Relaxed structures: InAl3N2P2

In InAl3N2P2, every In atom was replaced by As or Sb. Each began in the structure of InAl3N2P2, and the atoms and the lattice relaxed within its symmetry.

InAl3N2P2 (P3m1), relaxed in r2SCAN (VASP):
{"group": "P3m1", "cell": {"a": 3.514, "c": 12.034}, "sites": [["Al", "1a", 0, 0, 0.4758], ["Al", "1c", "2/3", "1/3", 0.2805], ["Al", "1c", "2/3", "1/3", 0.7545], ["In", "1a", 0, 0, 0.9758], ["N", "1a", 0, 0, 0.3186], ["N", "1a", 0, 0, 0.794], ["P", "1c", "2/3", "1/3", 0.0846], ["P", "1c", "2/3", "1/3", 0.558]]}

InAl3N2P2 (P3m1), relaxed in OFR2 (VASP):
{"group": "P3m1", "cell": {"a": 3.51, "c": 12.038}, "sites": [["Al", "1a", 0, 0, 0.4762], ["Al", "1c", "2/3", "1/3", 0.2807], ["Al", "1c", "2/3", "1/3", 0.7551], ["In", "1a", 0, 0, 0.975], ["N", "1a", 0, 0, 0.318], ["N", "1a", 0, 0, 0.7937], ["P", "1c", "2/3", "1/3", 0.0844], ["P", "1c", "2/3", "1/3", 0.5587]]}

AsAl3N2P2 (P3m1), unstable to distortion according to a learned potential, relaxed in PBEsol (VASP):
{"group": "P3m1", "cell": {"a": 3.252, "c": 13.588}, "sites": [["Al", "1a", 0, 0, 0.4593], ["Al", "1c", "2/3", "1/3", 0.2813], ["Al", "1c", "2/3", "1/3", 0.7551], ["As", "1a", 0, 0, 0.0011], ["N", "1a", 0, 0, 0.3181], ["N", "1a", 0, 0, 0.7679], ["P", "1c", "2/3", "1/3", 0.1041], ["P", "1c", "2/3", "1/3", 0.5548]]}

AsAl3N2P2 (P3m1), unstable to distortion according to a learned potential, relaxed in OFR2 (VASP):
{"group": "P3m1", "cell": {"a": 3.272, "c": 13.505}, "sites": [["Al", "1a", 0, 0, 0.4608], ["Al", "1c", "2/3", "1/3", 0.2826], ["Al", "1c", "2/3", "1/3", 0.7539], ["As", "1a", 0, 0, 0.0014], ["N", "1a", 0, 0, 0.3179], ["N", "1a", 0, 0, 0.7681], ["P", "1c", "2/3", "1/3", 0.1039], ["P", "1c", "2/3", "1/3", 0.5533]]}

SbAl3N2P2 (P3m1), unstable to distortion according to a learned potential, relaxed in PBEsol (VASP):
{"group": "P3m1", "cell": {"a": 3.212, "c": 13.817}, "sites": [["Al", "1a", 0, 0, 0.4705], ["Al", "1c", "2/3", "1/3", 0.2893], ["Al", "1c", "2/3", "1/3", 0.7438], ["N", "1a", 0, 0, 0.3356], ["N", "1a", 0, 0, 0.7722], ["P", "1c", "2/3", "1/3", 0.1187], ["P", "1c", "2/3", "1/3", 0.565], ["Sb", "1a", 0, 0, 0.9466]]}

SbAl3N2P2 (P3m1), unstable to distortion according to a learned potential, relaxed in OFR2 (VASP):
{"group": "P3m1", "cell": {"a": 3.23, "c": 13.78}, "sites": [["Al", "1a", 0, 0, 0.4724], ["Al", "1c", "2/3", "1/3", 0.2906], ["Al", "1c", "2/3", "1/3", 0.7416], ["N", "1a", 0, 0, 0.3368], ["N", "1a", 0, 0, 0.7717], ["P", "1c", "2/3", "1/3", 0.1199], ["P", "1c", "2/3", "1/3", 0.5642], ["Sb", "1a", 0, 0, 0.9446]]}

AsAl3N2P2 (P3m1), held on the lattice of InAl3N2P2, relaxed in r2SCAN (VASP):
{"group": "P3m1", "cell": {"a": 3.514, "c": 12.034}, "sites": [["Al", "1a", 0, 0, 0.4735], ["Al", "1c", "2/3", "1/3", 0.2968], ["Al", "1c", "2/3", "1/3", 0.7481], ["As", "1a", 0, 0, 0.9905], ["N", "1a", 0, 0, 0.3163], ["N", "1a", 0, 0, 0.7732], ["P", "1c", "2/3", "1/3", 0.0956], ["P", "1c", "2/3", "1/3", 0.5479]]}

AsAl3N2P2 (P3m1), held on the lattice of InAl3N2P2, relaxed in PBEsol (VASP):
{"group": "P3m1", "cell": {"a": 3.503, "c": 12.051}, "sites": [["Al", "1a", 0, 0, 0.4733], ["Al", "1c", "2/3", "1/3", 0.2934], ["Al", "1c", "2/3", "1/3", 0.751], ["As", "1a", 0, 0, 0.9857], ["N", "1a", 0, 0, 0.3157], ["N", "1a", 0, 0, 0.7776], ["P", "1c", "2/3", "1/3", 0.0932], ["P", "1c", "2/3", "1/3", 0.5519]]}

AsAl3N2P2 (P3m1), held on the lattice of InAl3N2P2, relaxed in OFR2 (VASP):
{"group": "P3m1", "cell": {"a": 3.51, "c": 12.039}, "sites": [["Al", "1a", 0, 0, 0.4738], ["Al", "1c", "2/3", "1/3", 0.2946], ["Al", "1c", "2/3", "1/3", 0.7498], ["As", "1a", 0, 0, 0.9876], ["N", "1a", 0, 0, 0.3156], ["N", "1a", 0, 0, 0.776], ["P", "1c", "2/3", "1/3", 0.0942], ["P", "1c", "2/3", "1/3", 0.5502]]}
